Magnetic moments of BaCr2Mo2O11 (R-3m)

The starting structure is that of BaNb2V2O11 (R-3m), with V replaced by Cr, and Nb replaced by Mo.

Method
VASP relaxed the atoms and the lattice in PBE+U, with PBE PAW potentials (O, Cr_pv, Mo_pv, Ba_sv_GW), a 520 eV cutoff, Gaussian smearing of 0.05 eV, U = 3.7 eV on Cr d, U = 4.38 eV on Mo d and 5×5×5 k-points along the computed cell's own vectors. r2SCAN was run once at that geometry, with no U, from the same starting spins. Its potential for Cr has the 3p shell in the core. The spins are collinear and spin–orbit coupling is left out, so no moment has an orbital part. An atom's moment is the part within a sphere round it, so the atoms' moments needn't add up to the cell's. In a test, such moments on V to Ni lay typically 0.2 to 0.4 μB from measured ordered moments. In a test, a search of spin orders like the one below ended with antiparallel spins for three in four known antiferromagnets, and with parallel ones for seven in eight ferromagnets.

Computing times, on virtual CPUs of a shared server
Method | k-points | Work | Runs | Total CPU time
PBE+U (VASP) | 5×5×5 | 1 cell of 16 atoms, relaxed | 5 | 82 min
r2SCAN (VASP) | 5×5×5 | 1 cell of 16 atoms, fixed geometry | 1 | 46 min
A total includes any relaxation, mostly from another method's geometry, and further runs for band edges, spin states, other properties or references, whose cells and meshes can differ.

A machine-learned potential finds that the relaxed structure, once disturbed, distorts and gains about 12 meV per atom or more. The PBE+U formation energy is against the pure elements, each relaxed by the same method but with no U on Cr or Mo. It includes the fitted corrections of Wang et al. (2021) that the Materials Project uses: −0.687 eV for each O, −1.999 eV for each Cr and −3.202 eV for each Mo. In a test on known compounds, such values lay typically 0.05 eV per atom from measured enthalpies, and over 0.18 in one case of ten. It doesn't show whether the crystal is stable against other compounds.

Results
Net spin moment of the 16-atom cell: PBE+U gives 0.00 μB, r2SCAN gives 0.00 μB
Formation energy: PBE+U gives −2.124 eV/atom
Volume: PBE+U gives 15.65 Å³ per atom

In PBE+U the state given has antiparallel spins that cancel, and a gap at the computed k-points. Its spins started with sizes of 4 μB on Cr. The crystal was first relaxed from a start with parallel spins, and one other pattern of signs was then tried at that geometry. That lay 5 meV per atom of Cr below the first state, so it was relaxed in its turn and is the one given. The first had parallel spins, with a net moment of 4.00 μB for this cell. So small a difference leaves the true order open. The relaxation kept the symmetry of the atoms and their starting spins. Any distortions of under 0.02 Å were then averaged out.

Structure
The crystal is trigonal (R-3m). Its 16-atom cell in JSON:
{"lattice_angstrom": [[2.7765, 4.8091, 0.0], [-2.7765, 4.8091, 0.0], [0.0, -3.206, 9.3755]], "species": ["O", "O", "O", "O", "O", "O", "O", "O", "O", "O", "O", "Cr", "Cr", "Mo", "Mo", "Ba"], "fractional": [[0.5, 0.0, 0.5], [0.0, 0.5, 0.5], [0.0, 0.0, 0.5], [0.7563, 0.7563, 0.739], [0.2263, 0.7563, 0.739], [0.7563, 0.2263, 0.739], [0.2437, 0.2437, 0.261], [0.7737, 0.2437, 0.261], [0.2437, 0.7737, 0.261], [0.6604, 0.6604, 0.9812], [0.3396, 0.3396, 0.0188], [0.6011, 0.6011, 0.8032], [0.3989, 0.3989, 0.1968], [0.8709, 0.8709, 0.6128], [0.1291, 0.1291, 0.3872], [0.0, 0.0, 0.0]]}

Spin moments in μB, in the same order of atoms:
PBE+U: 0.00 0.00 0.00 −0.03 −0.03 −0.03 0.03 0.03 0.03 −0.07 0.07 1.84 −1.84 0.18 −0.18 0.00
r2SCAN: 0.00 0.00 0.00 −0.02 −0.02 −0.02 0.02 0.02 0.02 −0.02 0.02 1.57 −1.57 0.19 −0.19 0.00